Relaxed structures: Fe3Co2Ni

One point defect at a time was put into Fe3Co2Ni: Co vacancy; Fe-on-Co antisite. The perfect cell has 24 atoms. Its lattice was held, and the atoms relaxed.

Fe3Co2Ni (Cmmm), spin-polarized, relaxed in PBE (VASP):
{"group": "Cmmm", "cell": {"a": 3.891, "b": 11.676, "c": 3.03}, "sites": [["Co", "4j", 0, 0.1644, 0.5], ["Fe", "2a", 0, 0, 0], ["Fe", "4i", 0, 0.3321, 0], ["Ni", "2c", 0, 0.5, 0.5]]}

A neutral Co vacancy in Fe3Co2Ni (Cmmm), 24-atom cell, spin-polarized, relaxed in PBE (VASP):
23
Lattice="-1.9456 -5.8381 -3.0298 -1.9456 5.8381 -3.0298 3.8911 0 -6.0596" pbc="T T T"
Fe -0.049 -0.005 -9.075
Ni 1.919 -0.077 -7.707
Co 0 -1.972 -7.575
Co 0 1.931 -7.575
Co 1.916 3.976 -7.621
Co 1.937 -3.913 -7.5
Ni -1.919 -0.077 -7.442
Fe 2.033 1.947 -6.174
Fe 1.933 -1.944 -6.064
Fe 0.049 -0.005 -6.074
Fe 3.845 0.111 -6.124
Fe -2.01 1.979 -6.081
Fe 0.012 3.894 -6.055
Fe -1.931 -2.083 -5.978
Fe -0.087 -3.891 -5.945
Co 0.009 1.925 -4.62
Co 0.03 -1.862 -4.498
Ni -1.946 -0.004 -4.545
Ni 1.946 0.054 -4.545
Co -1.946 3.928 -4.545
Fe -1.96 -2.083 -3.111
Fe 0.046 0.111 -2.965
Fe -1.881 1.979 -3.009

A neutral Fe-on-Co antisite in Fe3Co2Ni (Cmmm), 24-atom cell, spin-polarized, relaxed in PBE (VASP):
24
Lattice="-1.9456 -5.8381 -3.0298 -1.9456 5.8381 -3.0298 3.8911 0 -6.0596" pbc="T T T"
Fe -0.001 0.002 -9.093
Fe 1.942 1.96 -9.089
Co 1.945 -3.917 -7.587
Co 0 -1.922 -7.575
Ni -1.935 -0.009 -7.573
Ni 1.935 -0.009 -7.576
Co 0 1.918 -7.575
Co 1.94 3.923 -7.573
Fe 0.004 -3.879 -6.059
Fe -1.945 -1.957 -6.057
Fe 1.945 -1.963 -6.06
Fe 0.001 0.002 -6.056
Fe -1.942 1.96 -6.06
Fe 1.942 1.959 -6.06
Fe 0 3.875 -6.059
Fe -1.946 -3.911 -4.545
Co 0.005 -1.915 -4.546
Ni -1.946 0.004 -4.545
Ni 1.946 0.001 -4.545
Co 0 1.921 -4.532
Co -1.946 3.916 -4.545
Fe -1.946 -1.957 -3.033
Fe 0.001 -0.002 -3.026
Fe -0.001 -0.002 -0.004
